Relaxed structures: Mg3Ir2Ag

The outermost plane of Ag on both faces of a (110) film of Mg3Ir2Ag was replaced by Cu, Pd or Au. The film has 30 atoms in its cell. They relaxed, at the in-plane lattice that an earlier step gave it.

A (110) film of Mg3Ir2Ag, about 11 Å thick (on the ordered crystal's own axes), relaxed in PBEsol:
30
Lattice="9.237 0 0 0 4.4887 0 0 0 21.9777" pbc="T T F"
Mg 0 2.244 6.449
Mg 2.872 2.244 6.358
Mg 6.365 2.244 6.358
Ag 4.618 0 6.527
Ir 1.337 0 6.671
Ir 7.9 0 6.671
Ag 4.618 2.244 8.648
Mg 2.937 0 8.742
Mg 6.3 0 8.742
Ir 1.548 2.244 8.753
Ir 7.689 2.244 8.753
Mg 0 0 8.907
Ir 1.578 0 10.989
Ag 4.618 0 10.989
Ir 7.659 0 10.989
Mg 0 2.244 10.989
Mg 2.957 2.244 10.989
Mg 6.28 2.244 10.989
Mg 0 0 13.071
Mg 2.937 0 13.236
Mg 6.3 0 13.236
Ir 1.548 2.244 13.224
Ir 7.689 2.244 13.224
Ag 4.618 2.244 13.329
Ir 1.337 0 15.307
Ir 7.9 0 15.307
Ag 4.618 0 15.451
Mg 0 2.244 15.528
Mg 2.872 2.244 15.62
Mg 6.365 2.244 15.62

A (110) film of Mg3Ir2Ag, about 11 Å thick (on the ordered crystal's own axes), with Cu for the outermost Ag, relaxed in PBEsol:
30
Lattice="9.237 0 0 0 4.4887 0 0 0 22.2607" pbc="T T F"
Mg 2.915 2.244 6.526
Mg 6.322 2.244 6.526
Mg 0 2.244 6.591
Ir 1.351 0 6.825
Cu 4.618 0 6.828
Ir 7.886 0 6.825
Ag 4.618 2.244 8.772
Mg 2.946 0 8.885
Mg 6.291 0 8.885
Ir 1.547 2.244 8.895
Ir 7.69 2.244 8.895
Mg 0 0 9.049
Ir 1.58 0 11.13
Ag 4.618 0 11.13
Ir 7.657 0 11.13
Mg 0 2.244 11.13
Mg 2.958 2.244 11.13
Mg 6.279 2.244 11.13
Mg 0 0 13.212
Mg 2.946 0 13.375
Mg 6.291 0 13.375
Ir 1.547 2.244 13.366
Ir 7.69 2.244 13.366
Ag 4.618 2.244 13.489
Ir 1.351 0 15.436
Cu 4.618 0 15.433
Ir 7.886 0 15.436
Mg 0 2.244 15.67
Mg 2.915 2.244 15.735
Mg 6.322 2.244 15.735

A (110) film of Mg3Ir2Ag, about 11 Å thick (on the ordered crystal's own axes), with Pd for the outermost Ag, relaxed in PBEsol:
30
Lattice="9.237 0 0 0 4.4887 0 0 0 22.2607" pbc="T T F"
Mg 2.949 2.244 6.511
Mg 6.288 2.244 6.511
Mg 0 2.244 6.603
Ir 1.334 0 6.836
Pd 4.618 0 6.815
Ir 7.903 0 6.836
Ag 4.618 2.244 8.787
Mg 2.963 0 8.871
Mg 6.274 0 8.871
Ir 1.559 2.244 8.891
Ir 7.678 2.244 8.891
Mg 0 0 9.062
Ir 1.595 0 11.13
Ag 4.618 0 11.13
Ir 7.642 0 11.13
Mg 0 2.244 11.13
Mg 2.963 2.244 11.13
Mg 6.274 2.244 11.13
Mg 0 0 13.199
Mg 2.963 0 13.39
Mg 6.274 0 13.39
Ir 1.559 2.244 13.369
Ir 7.678 2.244 13.369
Ag 4.618 2.244 13.473
Ir 1.334 0 15.425
Pd 4.618 0 15.446
Ir 7.903 0 15.425
Mg 0 2.244 15.658
Mg 2.949 2.244 15.75
Mg 6.288 2.244 15.75

A (110) film of Mg3Ir2Ag, about 11 Å thick (on the ordered crystal's own axes), with Au for the outermost Ag, relaxed in PBEsol:
30
Lattice="9.237 0 0 0 4.4887 0 0 0 22.2607" pbc="T T F"
Mg 2.913 2.244 6.499
Mg 6.324 2.244 6.499
Mg 0 2.244 6.58
Au 4.618 0 6.726
Ir 1.334 0 6.814
Ir 7.903 0 6.814
Ag 4.618 2.244 8.833
Mg 2.94 0 8.879
Mg 6.297 0 8.879
Ir 1.549 2.244 8.886
Ir 7.688 2.244 8.886
Mg 0 0 9.047
Ir 1.576 0 11.13
Ag 4.618 0 11.13
Ir 7.661 0 11.13
Mg 0 2.244 11.13
Mg 2.945 2.244 11.13
Mg 6.292 2.244 11.13
Mg 0 0 13.214
Mg 2.94 0 13.381
Mg 6.297 0 13.381
Ir 1.549 2.244 13.374
Ag 4.618 2.244 13.427
Ir 7.688 2.244 13.374
Ir 1.334 0 15.447
Ir 7.903 0 15.447
Au 4.618 0 15.535
Mg 0 2.244 15.681
Mg 2.913 2.244 15.762
Mg 6.324 2.244 15.762
